Magnetic moments of Cs2LiCo3F12 (C2/m)

The starting structure is that of Cs2LiCr3F12 (R-3m), with Cr replaced by Co.

Method
VASP relaxed the atoms and the lattice in PBE+U, with PBE PAW potentials (Li_sv, F, Co, Cs_sv), a 520 eV cutoff, Gaussian smearing of 0.05 eV, U = 3.32 eV on Co d and 4×4×4 k-points along the computed cell's own vectors. r2SCAN was run once at that geometry, with no U, from the same starting spins. The spins are collinear and spin–orbit coupling is left out, so no moment has an orbital part. An atom's moment is the part within a sphere round it, so the atoms' moments needn't add up to the cell's. In a test, such moments on V to Ni lay typically 0.2 to 0.4 μB from measured ordered moments. In a test, a search of spin orders like the one below ended with antiparallel spins for three in four known antiferromagnets, and with parallel ones for seven in eight ferromagnets.

Computing times, on virtual CPUs of a shared Intel Xeon server
Method | k-points | Work | Runs | Total CPU time
PBE+U (VASP) | 4×4×4 | 1 cell of 18 atoms, relaxed | 12 | 4.9 h
r2SCAN (VASP) | 4×4×4 | 1 cell of 18 atoms, fixed geometry | 1 | 1.9 h
A total includes any relaxation, mostly from another method's geometry, and further runs for band edges, spin states, other properties or references, whose cells and meshes can differ.

The relaxed crystal lies within 0.1 Å of the higher symmetry R-3m. In a test of crystals so near a higher symmetry, about one in twenty had stopped over 1 meV per atom short of its minimum. The PBE+U formation energy is against the pure elements, each relaxed by the same method but with no U on Co. It includes the fitted corrections of Wang et al. (2021) that the Materials Project uses: −0.462 eV for each F and −1.638 eV for each Co. In a test on known compounds, such values lay typically 0.05 eV per atom from measured enthalpies, and over 0.18 in one case of ten. It doesn't show whether the crystal is stable against other compounds.

Structure
The crystal is monoclinic, C2/m (No. 12), with a = 12.464 Å, b = 7.432 Å, c = 7.256 Å, β = 123.5°. These and the sites are of the conventional cell, and the computed one has 18 atoms.

Element | Site | Position | Spin moment in PBE+U (μB) | Spin moment in r2SCAN (μB)
Li | 2a | 0, 0, 0 | 0.00 | 0.00
F | 8j | 0.1243, 0.1923, 0.6833 | 0.00 | 0.00
F | 8j | 0.1321, 0.1985, 0.0679 | 0.18 | 0.19
F | 4i | 0.0669, 0, 0.3301 | −0.17 | −0.18
F | 4i | 0.3201, 0, 0.0751 | 0.14 | 0.15
Co | 4e | 1/4, 1/4, 0 | 3.26 | 3.22
Co | 2c | 0, 0, 1/2 | −3.24 | −3.20
Cs | 4i | 0.3732, 0, 0.6251 | 0.00 | 0.00

Results
Property | Method and value
Net spin moment of the 18-atom cell | PBE+U gives 4.00 μB, r2SCAN gives 4.00 μB
Formation energy | PBE+U gives −2.598 eV/atom
Volume | PBE+U gives 15.57 Å³ per atom

In PBE+U the state given has antiparallel spins that don't cancel, and a gap at the computed k-points. Its spins started with sizes of 4 μB on Co. The crystal was first relaxed from a start with parallel spins, and one other pattern of signs was then tried at that geometry. That lay 39 meV per atom of Co below the first state, so it was relaxed in its turn and is the one given. The first had parallel spins, with a net moment of 12.00 μB for this cell. An order that wasn't tried may lie lower. The same was done from low starting moments on Co, which ended 116 meV per atom higher, with no moment on Co. The relaxation kept the symmetry of the atoms and their starting spins. Any distortions of under 0.02 Å were then averaged out. The crystal started in the space group R-3m and ended in C2/m. That change may belong to this one state at 0 K, and need not be seen in a sample.